Relaxed structures: C12H14MnN4O14

Hydrostatic pressure was applied to C12H14MnN4O14. The atoms and the lattice relaxed at each pressure.

C12H14MnN4O14 (P-1), spin-polarized, relaxed in r2SCAN+rVV10 (our DFT code):
{"group": "P-1", "cell": {"a": 7.223, "b": 7.7, "c": 8.368, "alpha": 64.49, "beta": 80.74, "gamma": 89.59}, "sites": [["C", "2i", 0.0014, 0.2275, 0.2432], ["C", "2i", 0.0098, 0.0931, 0.7255], ["C", "2i", 0.0808, 0.9566, 0.6692], ["C", "2i", 0.1414, 0.9552, 0.1349], ["C", "2i", 0.2232, 0.1408, 0.0511], ["C", "2i", 0.3909, 0.1919, 0.9022], ["H", "2i", 0.045, 0.6548, 0.7267], ["H", "2i", 0.199, 0.8488, 0.0924], ["H", "2i", 0.1997, 0.9914, 0.5615], ["H", "2i", 0.3092, 0.6007, 0.508], ["H", "2i", 0.4316, 0.7883, 0.3795], ["H", "2i", 0.4384, 0.8696, 0.7696], ["H", "2i", 0.4421, 0.7454, 0.6581], ["Mn", "1e", 0.5, 0.5, 0], ["N", "2i", 0.0984, 0.2842, 0.6441], ["N", "2i", 0.1502, 0.2748, 0.1066], ["O", "2i", 0.0628, 0.3846, 0.7259], ["O", "2i", 0.2089, 0.3385, 0.5004], ["O", "2i", 0.2185, 0.4538, 0.0272], ["O", "2i", 0.3449, 0.7278, 0.495], ["O", "2i", 0.4042, 0.0888, 0.8199], ["O", "2i", 0.4908, 0.6719, 0.1306], ["O", "2i", 0.4956, 0.7628, 0.7529]]}

C12H14MnN4O14 (P-1), spin-polarized, relaxed in rVV10 (our DFT code):
{"group": "P-1", "cell": {"a": 7.298, "b": 7.655, "c": 8.504, "alpha": 65.14, "beta": 80.77, "gamma": 89.77}, "sites": [["C", "2i", 0.0076, 0.0955, 0.7287], ["C", "2i", 0.0091, 0.226, 0.2486], ["C", "2i", 0.0747, 0.9588, 0.6686], ["C", "2i", 0.1421, 0.9544, 0.1319], ["C", "2i", 0.2259, 0.1399, 0.0532], ["C", "2i", 0.3909, 0.1922, 0.9061], ["H", "2i", 0.0347, 0.6566, 0.7177], ["H", "2i", 0.1925, 0.9935, 0.562], ["H", "2i", 0.1967, 0.8478, 0.0869], ["H", "2i", 0.304, 0.5976, 0.5054], ["H", "2i", 0.4304, 0.7851, 0.3803], ["H", "2i", 0.4336, 0.8708, 0.766], ["H", "2i", 0.4389, 0.7421, 0.6566], ["Mn", "1e", 0.5, 0.5, 0], ["N", "2i", 0.0958, 0.2865, 0.6533], ["N", "2i", 0.1562, 0.2733, 0.1133], ["O", "2i", 0.0661, 0.384, 0.742], ["O", "2i", 0.2023, 0.3479, 0.506], ["O", "2i", 0.2266, 0.4568, 0.0363], ["O", "2i", 0.343, 0.7259, 0.4939], ["O", "2i", 0.4056, 0.0924, 0.8196], ["O", "2i", 0.4882, 0.6706, 0.1236], ["O", "2i", 0.4924, 0.7626, 0.75]]}

C12H14MnN4O14 (P-1), spin-polarized, relaxed in BEEF-vdW (VASP):
{"group": "P-1", "cell": {"a": 7.788, "b": 7.87, "c": 8.806, "alpha": 114.52, "beta": 101.21, "gamma": 90.53}, "sites": [["C", "2i", 0.0018, 0.9128, 0.7347], ["C", "2i", 0.0151, 0.228, 0.7661], ["C", "2i", 0.0659, 0.9523, 0.3182], ["C", "2i", 0.1478, 0.9601, 0.8692], ["C", "2i", 0.2286, 0.1424, 0.9508], ["C", "2i", 0.3898, 0.1935, 0.0961], ["H", "2i", 0.0282, 0.6571, 0.2626], ["H", "2i", 0.1804, 0.985, 0.4206], ["H", "2i", 0.2013, 0.8562, 0.9102], ["H", "2i", 0.3084, 0.6062, 0.4848], ["H", "2i", 0.4362, 0.7806, 0.6114], ["H", "2i", 0.4486, 0.8648, 0.2316], ["H", "2i", 0.4528, 0.7419, 0.3349], ["Mn", "1e", 0.5, 0.5, 0], ["N", "2i", 0.0844, 0.2769, 0.3464], ["N", "2i", 0.16, 0.2742, 0.8969], ["O", "2i", 0.0511, 0.3778, 0.2681], ["O", "2i", 0.1892, 0.3292, 0.4876], ["O", "2i", 0.229, 0.4503, 0.9716], ["O", "2i", 0.3541, 0.7284, 0.4998], ["O", "2i", 0.3979, 0.0992, 0.1822], ["O", "2i", 0.4923, 0.6785, 0.8798], ["O", "2i", 0.4991, 0.2403, 0.7537]]}

C12H14MnN4O14 (P-1), at 0.5 GPa, spin-polarized, relaxed in r2SCAN+rVV10 (our DFT code):
{"group": "P-1", "cell": {"a": 7.145, "b": 7.683, "c": 8.295, "alpha": 64.16, "beta": 81.05, "gamma": 89.45}, "sites": [["C", "2i", 0.0018, 0.7721, 0.7555], ["C", "2i", 0.0116, 0.0939, 0.7228], ["C", "2i", 0.0838, 0.957, 0.6668], ["C", "2i", 0.1405, 0.9547, 0.1365], ["C", "2i", 0.222, 0.1412, 0.0516], ["C", "2i", 0.3906, 0.1924, 0.9019], ["H", "2i", 0.0489, 0.6542, 0.7255], ["H", "2i", 0.1991, 0.8479, 0.0944], ["H", "2i", 0.2035, 0.9925, 0.5582], ["H", "2i", 0.3097, 0.5992, 0.5065], ["H", "2i", 0.4313, 0.7891, 0.3778], ["H", "2i", 0.4371, 0.8711, 0.768], ["H", "2i", 0.4416, 0.7463, 0.6558], ["Mn", "1e", 0.5, 0.5, 0], ["N", "2i", 0.1, 0.2857, 0.6405], ["N", "2i", 0.1479, 0.2756, 0.107], ["O", "2i", 0.062, 0.3868, 0.722], ["O", "2i", 0.2128, 0.34, 0.4968], ["O", "2i", 0.2164, 0.4555, 0.0263], ["O", "2i", 0.3435, 0.727, 0.4939], ["O", "2i", 0.4047, 0.088, 0.8203], ["O", "2i", 0.4907, 0.67, 0.1328], ["O", "2i", 0.4965, 0.765, 0.7507]]}

C12H14MnN4O14 (P-1), at 0.5 GPa, spin-polarized, relaxed in rVV10 (our DFT code):
{"group": "P-1", "cell": {"a": 7.196, "b": 7.638, "c": 8.45, "alpha": 64.72, "beta": 81.0, "gamma": 89.42}, "sites": [["C", "2i", 0.0047, 0.227, 0.2497], ["C", "2i", 0.01, 0.0959, 0.7259], ["C", "2i", 0.0787, 0.9589, 0.666], ["C", "2i", 0.1405, 0.9545, 0.1335], ["C", "2i", 0.2241, 0.141, 0.0537], ["C", "2i", 0.3904, 0.1931, 0.906], ["H", "2i", 0.0402, 0.6554, 0.7166], ["H", "2i", 0.1963, 0.8475, 0.0888], ["H", "2i", 0.1972, 0.9943, 0.5582], ["H", "2i", 0.3051, 0.5962, 0.5038], ["H", "2i", 0.4311, 0.7856, 0.3784], ["H", "2i", 0.4326, 0.8727, 0.7636], ["H", "2i", 0.44, 0.7431, 0.6542], ["Mn", "1e", 0.5, 0.5, 0], ["N", "2i", 0.0977, 0.2876, 0.6495], ["N", "2i", 0.1529, 0.2747, 0.1135], ["O", "2i", 0.0675, 0.3847, 0.7389], ["O", "2i", 0.2045, 0.3502, 0.5008], ["O", "2i", 0.2233, 0.4592, 0.0353], ["O", "2i", 0.3431, 0.7247, 0.4929], ["O", "2i", 0.4057, 0.0922, 0.8203], ["O", "2i", 0.4878, 0.6688, 0.1253], ["O", "2i", 0.4945, 0.765, 0.7475]]}

C12H14MnN4O14 (P-1), at 1 GPa, spin-polarized, relaxed in r2SCAN+rVV10 (our DFT code):
{"group": "P-1", "cell": {"a": 7.068, "b": 7.66, "c": 8.233, "alpha": 64.13, "beta": 81.32, "gamma": 89.36}, "sites": [["C", "2i", 0.0043, 0.7717, 0.7541], ["C", "2i", 0.0128, 0.0943, 0.7213], ["C", "2i", 0.0861, 0.9573, 0.6648], ["C", "2i", 0.1401, 0.9548, 0.1371], ["C", "2i", 0.2212, 0.1418, 0.0518], ["C", "2i", 0.3905, 0.1929, 0.9015], ["H", "2i", 0.0523, 0.6537, 0.7236], ["H", "2i", 0.1995, 0.8477, 0.0948], ["H", "2i", 0.2064, 0.9933, 0.5554], ["H", "2i", 0.3108, 0.5969, 0.503], ["H", "2i", 0.431, 0.7892, 0.3765], ["H", "2i", 0.436, 0.8716, 0.7664], ["H", "2i", 0.4413, 0.7453, 0.6541], ["Mn", "1e", 0.5, 0.5, 0], ["N", "2i", 0.1006, 0.2865, 0.6392], ["N", "2i", 0.1461, 0.2763, 0.1076], ["O", "2i", 0.0612, 0.3874, 0.7215], ["O", "2i", 0.2146, 0.4567, 0.0265], ["O", "2i", 0.2147, 0.3416, 0.4948], ["O", "2i", 0.3426, 0.7244, 0.4929], ["O", "2i", 0.4054, 0.0872, 0.8204], ["O", "2i", 0.4904, 0.6682, 0.1347], ["O", "2i", 0.4972, 0.7656, 0.7491]]}

C12H14MnN4O14 (P-1), at 1 GPa, spin-polarized, relaxed in rVV10 (our DFT code) (doubtful):
{"group": "P-1", "cell": {"a": 7.138, "b": 7.589, "c": 8.375, "alpha": 64.56, "beta": 81.53, "gamma": 89.44}, "sites": [["C", "2i", 0.0021, 0.2264, 0.2551], ["C", "2i", 0.0148, 0.0975, 0.7232], ["C", "2i", 0.0829, 0.96, 0.662], ["C", "2i", 0.1365, 0.9538, 0.1359], ["C", "2i", 0.2227, 0.1402, 0.0588], ["C", "2i", 0.3884, 0.1923, 0.9114], ["H", "2i", 0.0419, 0.6557, 0.7099], ["H", "2i", 0.1914, 0.8469, 0.0897], ["H", "2i", 0.2021, 0.9958, 0.5542], ["H", "2i", 0.3064, 0.5948, 0.4974], ["H", "2i", 0.4248, 0.8719, 0.7611], ["H", "2i", 0.4317, 0.787, 0.3733], ["H", "2i", 0.4374, 0.7427, 0.6495], ["Mn", "1e", 0.5, 0.5, 0], ["N", "2i", 0.1027, 0.2891, 0.6482], ["N", "2i", 0.153, 0.2734, 0.1211], ["O", "2i", 0.0737, 0.3855, 0.7398], ["O", "2i", 0.2101, 0.3536, 0.4981], ["O", "2i", 0.2263, 0.459, 0.0464], ["O", "2i", 0.3425, 0.7246, 0.4875], ["O", "2i", 0.4051, 0.0919, 0.8244], ["O", "2i", 0.4883, 0.668, 0.1204], ["O", "2i", 0.4912, 0.7662, 0.7441]]}

C12H14MnN4O14 (P-1), at 1.5 GPa, spin-polarized, relaxed in r2SCAN+rVV10 (our DFT code):
{"group": "P-1", "cell": {"a": 7.019, "b": 7.639, "c": 8.177, "alpha": 63.91, "beta": 81.53, "gamma": 89.27}, "sites": [["C", "2i", 0.0067, 0.7716, 0.7528], ["C", "2i", 0.0144, 0.0952, 0.7194], ["C", "2i", 0.0885, 0.958, 0.6629], ["C", "2i", 0.1392, 0.9543, 0.1383], ["C", "2i", 0.2203, 0.142, 0.0525], ["C", "2i", 0.3901, 0.1932, 0.9016], ["H", "2i", 0.0551, 0.6535, 0.7221], ["H", "2i", 0.1993, 0.8469, 0.096], ["H", "2i", 0.2094, 0.9946, 0.5528], ["H", "2i", 0.3121, 0.596, 0.5011], ["H", "2i", 0.4312, 0.7903, 0.375], ["H", "2i", 0.4349, 0.8728, 0.7651], ["H", "2i", 0.441, 0.7458, 0.6523], ["Mn", "1e", 0.5, 0.5, 0], ["N", "2i", 0.1018, 0.2879, 0.6371], ["N", "2i", 0.1445, 0.2768, 0.1084], ["O", "2i", 0.061, 0.389, 0.7198], ["O", "2i", 0.2133, 0.458, 0.0268], ["O", "2i", 0.2176, 0.3438, 0.4925], ["O", "2i", 0.3421, 0.7239, 0.4918], ["O", "2i", 0.4055, 0.0864, 0.821], ["O", "2i", 0.4907, 0.6667, 0.1362], ["O", "2i", 0.498, 0.7673, 0.7473]]}

C12H14MnN4O14 (P-1), at 1.5 GPa, spin-polarized, relaxed in rVV10 (our DFT code) (doubtful):
{"group": "P-1", "cell": {"a": 7.073, "b": 7.578, "c": 8.326, "alpha": 64.2, "beta": 81.71, "gamma": 89.17}, "sites": [["C", "2i", 0.0009, 0.7722, 0.7451], ["C", "2i", 0.0159, 0.0974, 0.7214], ["C", "2i", 0.0853, 0.9596, 0.6607], ["C", "2i", 0.136, 0.9541, 0.1368], ["C", "2i", 0.2216, 0.1413, 0.0585], ["C", "2i", 0.3884, 0.1933, 0.9107], ["H", "2i", 0.0459, 0.6542, 0.7104], ["H", "2i", 0.192, 0.8467, 0.0912], ["H", "2i", 0.2049, 0.9959, 0.552], ["H", "2i", 0.3071, 0.5934, 0.4969], ["H", "2i", 0.4254, 0.8738, 0.7591], ["H", "2i", 0.4318, 0.7871, 0.3725], ["H", "2i", 0.4385, 0.7435, 0.6478], ["Mn", "1e", 0.5, 0.5, 0], ["N", "2i", 0.1033, 0.2896, 0.6454], ["N", "2i", 0.1506, 0.275, 0.1201], ["O", "2i", 0.0727, 0.3862, 0.7371], ["O", "2i", 0.212, 0.3545, 0.4948], ["O", "2i", 0.2238, 0.4613, 0.044], ["O", "2i", 0.3422, 0.7233, 0.4875], ["O", "2i", 0.4055, 0.092, 0.8242], ["O", "2i", 0.4877, 0.6666, 0.1221], ["O", "2i", 0.4936, 0.7683, 0.7421]]}
